Computed properties of Pt2GaSi (P4/mmm)

Pt2GaSi was modelled from Ni2GaSi (P4/mmm) by replacing Ni by Pt.

r2SCAN: meta-GGA DFT (our DFT code), gave the structure
PBEsol: plane-wave DFT (our DFT code), relaxed for itself

Computing times, on virtual CPUs of a shared Intel Xeon server
Method | k-points | One run
r2SCAN (our DFT code) | 14×14×7 | 88 s on 1 CPU
PBEsol (our DFT code) | 14×14×7 | 60 s on 1 CPU
SCAN+rVV10 (VASP) | 14×14×7 | not given
MS2 (GPAW) | 14×14×7 | not given
HSE06 (our DFT code) | 11×11×6 | 62 s on 4 CPUs
One run is the wall time to compute the 4-atom cell from scratch, at fixed geometry with those k-points, plus any analysis of its bands, orbitals and charges, which differs between methods.

A machine-learned potential finds that this structure, once disturbed, distorts and gains at least 221 meV per atom. The plasma energy is the unscreened one, from the bands' slopes on the Fermi surface, which was sampled on a fine grid of its own, and not on the k-mesh. It is not the plasmon's energy, which is shifted by transitions between bands. Among metals that have been measured, Drude fits to optical data mostly come within 10% of such values for simple and noble metals. They are up to about 40% lower for transition metals and their compounds, and lower still for strongly correlated ones. The mean over directions is a root mean square. Spin-orbit coupling can matter with Pt: in tests on metals with 5d elements, it lowered the plasma energy by 5% typically and 17% at most. The product ρλ of resistivity and mean free path follows from the Fermi surface alone, which was sampled on a fine grid of its own, and not on the k-mesh. It assumes one mean free path λ for all electrons, and gives neither ρ nor λ by itself. The smaller it is, the less resistivity a thin film's or wire's surfaces add. As a guide to real films it is rough: among metals that have been measured, fits to resistivity against thickness match it for some, and are larger for most, at times tenfold. The mean over directions is a harmonic one. Spin-orbit coupling can matter with Pt: in tests on W and Pt, it raised ρλ by 10 to 25%.

Property | r2SCAN | PBEsol
Formation energy (eV/atom) | −0.350 | −0.426
Volume per atom (Å³) | 14.63 | 14.49
Drude plasma energy (mean over directions), in eV | 6.73 | 6.60
Resistivity times mean free path, ρλ (mean over directions), in 10⁻¹⁶ Ω m² | 10.3 | 10.1

It has no band gap in r2SCAN. It has none in HSE06 either.

At 0 K, the machine-learned potential PET-OMat-S finds it unstable against strain.

The crystal is tetragonal (P4/mmm). Its primitive cell in extended XYZ format, in Å:
4
Lattice="3.0136 0 0 0 3.0136 0 0 0 6.4437" pbc="T T T"
Si 1.507 1.507 3.222
Pt 0 0 1.787
Pt 0 0 4.656
Ga 1.507 1.507 0